Relaxed structures: LuSe5

Hydrostatic pressure was applied to LuSe5. The atoms and the lattice relaxed at each pressure.

LuSe5 (Cmcm), at 1.5 GPa, relaxed in r2SCAN+D3(BJ) (VASP):
{"group": "Cmcm", "cell": {"a": 3.841, "b": 14.405, "c": 11.018}, "sites": [["Lu", "4c", 0, 0.1356, 0.75], ["Se", "4c", 0, 0.2054, 0.25], ["Se", "8f", 0, 0.2769, 0.5736], ["Se", "8f", 0, 0.4737, 0.1404]]}

LuSe5 (Cmcm), at 1.5 GPa, relaxed in rev-vdW-DF2 (VASP):
{"group": "Cmcm", "cell": {"a": 3.891, "b": 14.18, "c": 10.994}, "sites": [["Lu", "4c", 0, 0.1376, 0.75], ["Se", "4c", 0, 0.2012, 0.25], ["Se", "8f", 0, 0.2817, 0.5721], ["Se", "8f", 0, 0.4707, 0.138]]}

LuSe5 (Cmcm), at 3 GPa, relaxed in r2SCAN+D3(BJ) (VASP):
{"group": "Cmcm", "cell": {"a": 3.836, "b": 14.056, "c": 10.87}, "sites": [["Lu", "4c", 0, 0.1353, 0.75], ["Se", "4c", 0, 0.2023, 0.25], ["Se", "8f", 0, 0.2798, 0.5724], ["Se", "8f", 0, 0.4744, 0.1386]]}

LuSe5 (Cmcm), at 3 GPa, relaxed in rev-vdW-DF2 (VASP):
{"group": "Cmcm", "cell": {"a": 3.861, "b": 13.886, "c": 10.897}, "sites": [["Lu", "4c", 0, 0.1395, 0.75], ["Se", "4c", 0, 0.1969, 0.25], ["Se", "8f", 0, 0.285, 0.5706], ["Se", "8f", 0, 0.4709, 0.137]]}

LuSe5 (Cmcm), at 4.5 GPa, relaxed in r2SCAN+D3(BJ) (VASP):
{"group": "Cmcm", "cell": {"a": 3.814, "b": 13.83, "c": 10.774}, "sites": [["Lu", "4c", 0, 0.137, 0.75], ["Se", "4c", 0, 0.1988, 0.25], ["Se", "8f", 0, 0.2827, 0.5711], ["Se", "8f", 0, 0.4741, 0.1376]]}

LuSe5 (Cmcm), at 4.5 GPa, relaxed in rev-vdW-DF2 (VASP):
{"group": "Cmcm", "cell": {"a": 3.829, "b": 13.675, "c": 10.826}, "sites": [["Lu", "4c", 0, 0.1413, 0.75], ["Se", "4c", 0, 0.1934, 0.25], ["Se", "8f", 0, 0.2876, 0.5694], ["Se", "8f", 0, 0.4708, 0.1363]]}
